Relaxed structures: HfSiSe

In HfSiSe, every Hf atom was replaced by Ti or Zr. Each began in the structure of HfSiSe, and the atoms and the lattice relaxed within its symmetry.

HfSiSe (P4/nmm), relaxed in PBEsol (VASP):
{"group": "P4/nmm", "origin": 2, "cell": {"a": 3.572, "c": 8.271}, "sites": [["Hf", "2c", 0.25, 0.25, 0.745], ["Se", "2c", 0.25, 0.25, 0.3788], ["Si", "2a", 0.25, 0.75, 0]]}

HfSiSe (P4/nmm), relaxed in LDA (GPAW):
{"group": "P4/nmm", "origin": 2, "cell": {"a": 3.552, "c": 8.197}, "sites": [["Hf", "2c", 0.25, 0.25, 0.744], ["Se", "2c", 0.25, 0.25, 0.3793], ["Si", "2a", 0.25, 0.75, 0]]}

HfSiSe (P4/nmm), relaxed in r2SCAN (VASP):
{"group": "P4/nmm", "origin": 2, "cell": {"a": 3.558, "c": 8.737}, "sites": [["Hf", "2c", 0.25, 0.25, 0.7573], ["Se", "2c", 0.25, 0.25, 0.3662], ["Si", "2a", 0.25, 0.75, 0]]}

TiSiSe (P4/nmm), relaxed in LDA (GPAW):
{"group": "P4/nmm", "origin": 2, "cell": {"a": 3.444, "c": 7.773}, "sites": [["Se", "2c", 0.25, 0.25, 0.3784], ["Si", "2a", 0.25, 0.75, 0], ["Ti", "2c", 0.25, 0.25, 0.7424]]}

TiSiSe (P4/nmm), relaxed in r2SCAN (VASP) (doubtful: it relaxed to a cell whose proportions differ from the given one's by over 8%):
{"group": "P4/nmm", "origin": 2, "cell": {"a": 3.437, "c": 8.653}, "sites": [["Se", "2c", 0.25, 0.25, 0.355], ["Si", "2a", 0.25, 0.75, 0], ["Ti", "2c", 0.25, 0.25, 0.7658]]}

ZrSiSe (P4/nmm), relaxed in LDA (GPAW):
{"group": "P4/nmm", "origin": 2, "cell": {"a": 3.565, "c": 8.307}, "sites": [["Se", "2c", 0.25, 0.25, 0.3777], ["Si", "2a", 0.25, 0.75, 0], ["Zr", "2c", 0.25, 0.25, 0.7435]]}

TiSiSe (P4/nmm), held on the lattice of HfSiSe, relaxed in PBEsol (VASP):
{"group": "P4/nmm", "origin": 2, "cell": {"a": 3.572, "c": 8.271}, "sites": [["Se", "2c", 0.25, 0.25, 0.3639], ["Si", "2a", 0.25, 0.75, 0], ["Ti", "2c", 0.25, 0.25, 0.7547]]}

TiSiSe (P4/nmm), held on the lattice of HfSiSe, relaxed in LDA (GPAW):
{"group": "P4/nmm", "origin": 2, "cell": {"a": 3.552, "c": 8.197}, "sites": [["Se", "2c", 0.25, 0.25, 0.3651], ["Si", "2a", 0.25, 0.75, 0], ["Ti", "2c", 0.25, 0.25, 0.7532]]}
